Relaxed structures: GeSi5N8

The amount of Sb in GeSi5N8 was varied, by putting it in place of one Si atom (site 5 of 5) in cells of 28 and 14 atoms. In each cell the atoms and the lattice relaxed.

Sb substituting for Si (site 5 of 5) in GeSi5N8 (Pm), 10% Sb, relaxed in PBEsol (VASP):
28
Lattice="0 -6.0098 0 -3.757 0 -6.747 7.6781 3.0049 -0.0952" pbc="T T T"
N 1.855 -2.773 -6.725
N 1.855 -0.232 -6.725
Sb 1.31 1.502 -5.817
Si 1.6 -1.502 -5.63
Ge -1.739 -4.507 -5.181
Ge -1.589 -1.502 -5.214
N -2.577 -2.966 -4.734
N -2.577 -0.038 -4.734
N 0.163 -1.502 -4.574
N -0.105 -4.507 -4.393
N 2.837 -1.502 -4.402
N 2.778 1.502 -4.372
Si 3.598 -3.027 -3.963
Si 3.598 0.022 -3.963
Si 0.284 -1.502 -2.798
Si 0.255 -4.507 -2.73
N 1.049 -3.004 -2.25
N 3.882 -3.017 -2.244
N 6.302 -1.502 -2.245
N 1.049 -0.001 -2.25
N 3.882 0.012 -2.244
N 6.332 1.502 -2.182
Si 5.536 -2.971 -1.698
Si 5.536 -0.034 -1.698
Si 2.466 -3.002 -1.223
Si 2.466 -0.003 -1.223
N 2.406 -4.507 -0.277
N 2.443 -1.502 -0.303

Sb substituting for Si (site 5 of 5) in GeSi5N8 (Pm), 20% Sb, spin-polarized, relaxed in PBEsol (VASP):
14
Lattice="0 -3.0013 0 3.6535 0 6.8424 -7.7093 0 0.2343" pbc="T T T"
Sb -2.561 -1.501 1.1
Ge -5.72 -1.501 1.805
N 1.043 0 2.019
N -4.072 -1.501 2.573
N -1.201 -1.501 2.643
Si -0.398 0 3.014
Si -3.756 -1.501 4.255
N 2.299 -1.501 4.601
N -2.974 0 4.795
N -0.121 0 4.758
Si 1.583 0 5.156
Si -1.543 0 5.804
N -1.574 -1.501 6.779
N 1.967 0 6.842
